Relaxed structures: CoFe

Films of CoFe with (10-10) faces were cut to different thicknesses. Each has the bulk's composition, and bare surfaces. Indices refer to the conventional cell of the ordered crystal (R-3m). On the cubic axes of the simpler crystal in which Fe and Co aren't told apart, (10-10) is of the type {211}. The in-plane lattice was held at the bulk's, and all atoms relaxed.

The (10-10) surface of CoFe (R-3m), 3.6 Å film, spin-polarized, relaxed in PBEsol (GPAW):
10
Lattice="12.1513 0 0 0 2.4902 0 0 0 15.8632" pbc="T T F"
Fe 1.741 0 6.802
Co 7.822 0 6.817
Fe 9.957 1.245 6.982
Co 3.828 1.245 7.086
Co 0 1.245 7.932
Fe 6.076 1.245 7.932
Co 8.324 1.245 8.778
Fe 2.194 1.245 8.882
Co 4.329 0 9.046
Fe 10.41 0 9.061

The (10-10) surface of CoFe (R-3m), 4.3 Å film, spin-polarized, relaxed in PBEsol (GPAW):
12
Lattice="12.1513 0 0 0 2.4902 0 0 0 16.5791" pbc="T T F"
Fe 9.989 1.245 6.499
Co 3.834 1.245 6.933
Fe 1.822 0 7.272
Co 8.107 0 7.287
Co 11.954 1.245 7.676
Fe 6.091 1.245 7.815
Fe 10.111 0 8.764
Co 4.248 0 8.903
Fe 2.228 1.245 9.307
Co 8.095 1.245 9.292
Co 0.217 0 9.647
Fe 6.213 0 10.08

The (10-10) surface of CoFe (R-3m), 5.0 Å film, spin-polarized, relaxed in PBEsol (GPAW):
14
Lattice="12.1513 0 0 0 2.4902 0 0 0 17.2949" pbc="T T F"
Fe 10.152 1.245 6.539
Co 4.008 1.245 6.577
Fe 2.017 0 7.322
Co 8.147 0 7.294
Fe 6.082 1.245 7.731
Co 0.017 1.245 7.9
Co 4.05 0 8.647
Fe 10.126 0 8.647
Co 8.084 1.245 9.395
Fe 2.019 1.245 9.564
Fe 6.083 0 9.972
Co 12.105 0 10.001
Co 4.093 1.245 10.718
Fe 10.1 1.245 10.756

The (10-10) surface of CoFe (R-3m), 5.7 Å film, spin-polarized, relaxed in PBEsol (GPAW):
16
Lattice="12.1513 0 0 0 2.4902 0 0 0 18.0107" pbc="T T F"
Fe 10.125 1.245 6.611
Co 3.852 1.245 6.683
Fe 1.81 0 7.039
Co 8.159 0 7.268
Fe 6.116 1.245 7.803
Co 12.062 1.245 7.945
Co 4.151 0 8.639
Fe 10.071 0 8.827
Fe 2.08 1.245 9.183
Co 8 1.245 9.372
Co 0.09 0 10.066
Fe 6.036 0 10.207
Co 3.992 1.245 10.743
Fe 10.342 1.245 10.972
Co 8.299 0 11.327
Fe 2.026 0 11.4
